Lu2ScSn3O6 (C2/m)

This crystal was derived from ScSnO2 (R-3m) by replacing 66.7% of the Sc by Lu in an ordered pattern.

We optimised the atoms and lattice with plane-wave r2SCAN in our DFT code, keeping the symmetry. For comparison we relaxed it with PBEsol (our DFT code), the machine-learned potential SevenNet-l3i5 and optPBE-vdW (VASP).

Computing times, on virtual CPUs of a shared AMD EPYC server
Method | k-points | One run
r2SCAN (our DFT code) | 7×7×5 | 2 min on 1 CPU
PBEsol (our DFT code) | 7×7×5 | 89 s on 1 CPU
optPBE-vdW (VASP) | 7×7×5 | not given
HSE06 (our DFT code) | 7×7×5 | 84 s on 8 CPUs
SevenNet-l3i5 | n/a | under 1 s on 1 CPU
One run is the wall time to compute the 12-atom cell from scratch, at fixed geometry with those k-points, plus any analysis of its bands, orbitals and charges, which differs between methods.

optPBE-vdW is a nonlocal van der Waals functional whose exchange was fitted to molecular dimers. The density of states is a broadened average over interpolated bands, and can be 20% or more from the value at the Fermi level itself.

Formation energy (eV/atom): r2SCAN gives −2.618, PBEsol gives −2.492, SevenNet-l3i5 gives −2.514, optPBE-vdW gives −2.634
Volume per atom (Å³): r2SCAN gives 15.96, PBEsol gives 15.80, SevenNet-l3i5 gives 16.02, optPBE-vdW gives 16.62
Bulk modulus (GPa): PBEsol gives 118, SevenNet-l3i5 gives 106
Density of states within 0.4 eV of E_F (states/eV per atom): r2SCAN gives 0.12, PBEsol gives 0.13, optPBE-vdW gives 0.13
Shear modulus (GPa): PBEsol gives 51, SevenNet-l3i5 gives 50
Debye temperature from elasticity (K): PBEsol gives 348, SevenNet-l3i5 gives 346

It has no band gap in r2SCAN, and the states at the Fermi level are mainly Sn p and Sn s. It has none in HSE06 either.

At 0 K, r2SCAN finds no imaginary vibration at the zone centre.

data_Lu2ScSn3O6
_symmetry_space_group_name_H-M 'C2/m'
_symmetry_Int_Tables_number 12
_cell_length_a 5.728
_cell_length_b 9.914
_cell_length_c 7.011
_cell_angle_alpha 90
_cell_angle_beta 105.83
_cell_angle_gamma 90
loop_
_atom_site_label
_atom_site_fract_x
_atom_site_fract_y
_atom_site_fract_z
O1 0.3922 0.3392 0.1595
O2 0.3753 0 0.1597
Lu1 0 0.3333 0
Sc1 0 0 0
Sn1 0 0.1633 0.5
Sn2 0 0.5 0.5